Relaxed structures: MgSiO3

A uniaxial stress strained MgSiO3 along [0001]. Positive strain is tensile. The atoms and the rest of the lattice relaxed, so that the only stress is the imposed one.

MgSiO3 (R-3), relaxed in r2SCAN (VASP):
{"group": "R-3", "cell": {"a": 4.73, "c": 13.535}, "sites": [["Mg", "6c", 0, 0, 0.1407], ["O", "18f", 0.0115, 0.3804, 0.9262], ["Si", "6c", 0, 0, 0.3425]]}

MgSiO3 (R-3), relaxed in SOGGA (VASP):
{"group": "R-3", "cell": {"a": 4.742, "c": 13.56}, "sites": [["Mg", "6c", 0, 0, 0.1401], ["O", "18f", 0.0118, 0.3813, 0.926], ["Si", "6c", 0, 0, 0.3421]]}

MgSiO3 (R-3), +1.5% uniaxial strain along [0001], relaxed in r2SCAN (VASP):
{"group": "R-3", "cell": {"a": 4.722, "c": 13.738}, "sites": [["Mg", "6c", 0, 0, 0.1408], ["O", "18f", 0.0113, 0.6311, 0.9268], ["Si", "6c", 0, 0, 0.3419]]}

MgSiO3 (R-3), +1.5% uniaxial strain along [0001], relaxed in PBEsol (VASP):
{"group": "R-3", "cell": {"a": 4.739, "c": 13.78}, "sites": [["Mg", "6c", 0, 0, 0.1401], ["O", "18f", 0.0116, 0.6306, 0.9267], ["Si", "6c", 0, 0, 0.3417]]}

MgSiO3 (R-3), +1.5% uniaxial strain along [0001], relaxed in SOGGA (VASP):
{"group": "R-3", "cell": {"a": 4.733, "c": 13.764}, "sites": [["Mg", "6c", 0, 0, 0.1402], ["O", "18f", 0.0115, 0.3811, 0.9266], ["Si", "6c", 0, 0, 0.3416]]}

MgSiO3 (R-3), +3% uniaxial strain along [0001], relaxed in r2SCAN (VASP):
{"group": "R-3", "cell": {"a": 4.714, "c": 13.941}, "sites": [["Mg", "6c", 0, 0, 0.1407], ["O", "18f", 0.011, 0.3799, 0.9274], ["Si", "6c", 0, 0, 0.3414]]}

MgSiO3 (R-3), +3% uniaxial strain along [0001], relaxed in PBEsol (VASP):
{"group": "R-3", "cell": {"a": 4.731, "c": 13.984}, "sites": [["Mg", "6c", 0, 0, 0.1399], ["O", "18f", 0.0113, 0.6305, 0.9273], ["Si", "6c", 0, 0, 0.3411]]}

MgSiO3 (R-3), +3% uniaxial strain along [0001], relaxed in SOGGA (VASP):
{"group": "R-3", "cell": {"a": 4.725, "c": 13.967}, "sites": [["Mg", "6c", 0, 0, 0.1401], ["O", "18f", 0.0112, 0.6305, 0.9272], ["Si", "6c", 0, 0, 0.3411]]}

MgSiO3 (R-3), +4.5% uniaxial strain along [0001], relaxed in r2SCAN (VASP):
{"group": "R-3", "cell": {"a": 4.708, "c": 14.144}, "sites": [["Mg", "6c", 0, 0, 0.1402], ["O", "18f", 0.0107, 0.631, 0.9281], ["Si", "6c", 0, 0, 0.3408]]}

MgSiO3 (R-3), +4.5% uniaxial strain along [0001], relaxed in PBEsol (VASP):
{"group": "R-3", "cell": {"a": 4.724, "c": 14.187}, "sites": [["Mg", "6c", 0, 0, 0.1394], ["O", "18f", 0.0109, 0.3805, 0.9279], ["Si", "6c", 0, 0, 0.3406]]}

MgSiO3 (R-3), +4.5% uniaxial strain along [0001], relaxed in SOGGA (VASP):
{"group": "R-3", "cell": {"a": 4.718, "c": 14.17}, "sites": [["Mg", "6c", 0, 0, 0.1396], ["O", "18f", 0.0109, 0.6304, 0.9279], ["Si", "6c", 0, 0, 0.3405]]}

MgSiO3 (R-3), +4.5% uniaxial strain along [0001], other dimensions held, relaxed in r2SCAN (VASP):
{"group": "R-3", "cell": {"a": 4.73, "c": 14.144}, "sites": [["Mg", "6c", 0, 0, 0.1396], ["O", "18f", 0.0107, 0.3803, 0.9281], ["Si", "6c", 0, 0, 0.3408]]}

MgSiO3 (R-3), +4.5% uniaxial strain along [0001], other dimensions held, relaxed in PBEsol (VASP):
{"group": "R-3", "cell": {"a": 4.748, "c": 14.187}, "sites": [["Mg", "6c", 0, 0, 0.1389], ["O", "18f", 0.011, 0.3811, 0.928], ["Si", "6c", 0, 0, 0.3406]]}

MgSiO3 (R-3), +4.5% uniaxial strain along [0001], other dimensions held, relaxed in SOGGA (VASP):
{"group": "R-3", "cell": {"a": 4.742, "c": 14.17}, "sites": [["Mg", "6c", 0, 0, 0.1391], ["O", "18f", 0.011, 0.3812, 0.9279], ["Si", "6c", 0, 0, 0.3405]]}
